Crystal record: Zn2Al3 (R-3m)

Zn2Al3 was modelled from Ga2Al3 (R-3m) by replacing Ga by Zn.

r2SCAN: meta-GGA DFT (our DFT code), gave the structure
PBEsol: plane-wave DFT (our DFT code), relaxed for itself

Computing times, on virtual CPUs of a shared AMD EPYC server
Method | k-points | One run
r2SCAN (our DFT code) | 14×14×14 | 61 s on 1 CPU
PBEsol (our DFT code) | 14×14×14 | 32 s on 1 CPU
r2SCAN-L (VASP) | 14×14×14 | not given
r2SCAN+SOC (our DFT code) | 14×14×14 | 71 s on 2 CPUs
HSE06 (our DFT code) | 11×11×11 | 31 s on 8 CPUs
HISS (our DFT code) | 11×11×11 | 31 s on 8 CPUs
One run is the wall time to compute the 5-atom cell from scratch, at fixed geometry with those k-points, plus any analysis of its bands, orbitals and charges, which differs between methods.

The plasma energy is the unscreened one, from the bands' slopes on the Fermi surface, which was sampled on a fine grid of its own, and not on the k-mesh. It is not the plasmon's energy, which is shifted by transitions between bands. Among metals that have been measured, Drude fits to optical data mostly come within 10% of such values for simple and noble metals. They are up to about 40% lower for transition metals and their compounds, and lower still for strongly correlated ones. The mean over directions is a root mean square. The resistivity is only the part that phonons cause in a perfect, ordered crystal, by the Boltzmann equation with harmonic phonons and no thermal expansion. In tests, half of 74 compounds measured 1.1 to 2 times r2SCAN's value, or 1.2 to 2.1 times PBEsol's, in part from their defects. A quarter measured more, carbides often several times as much, and a few about a third less than was computed. The mean over directions is the inverse of the mean conductivity, and is near a polycrystal's value.

Formation energy (eV/atom): r2SCAN gives 0.026, PBEsol gives 0.015
Volume per atom (Å³): r2SCAN gives 15.42, PBEsol gives 15.45
Resistivity from phonons at 300 K (mean over directions), in μΩ cm: r2SCAN gives 4.83, PBEsol gives 4.93
Drude plasma energy (mean over directions), in eV: r2SCAN gives 10.25, PBEsol gives 10.36

It has no band gap in r2SCAN, and the states at the Fermi level are mainly Al p and Al s. It has none in HSE06 or HISS either. Local-orbital BLYP in the program SIESTA disagrees on the volume per atom, giving 16.79 Å³.

At 0 K, r2SCAN finds no imaginary vibration in a supercell of 625 atoms. In r2SCAN it is unstable against its elements.

The crystal is trigonal (R-3m). Its primitive cell in POSCAR format:
Zn2Al3
1.0
1.4007 2.4261 0
-1.4007 2.4261 0
0 -1.6174 11.3421
Al Zn
3 2
Direct
0 0 0
0.2012 0.2012 0.6035
0.7988 0.7988 0.3965
0.399 0.399 0.1969
0.601 0.601 0.8031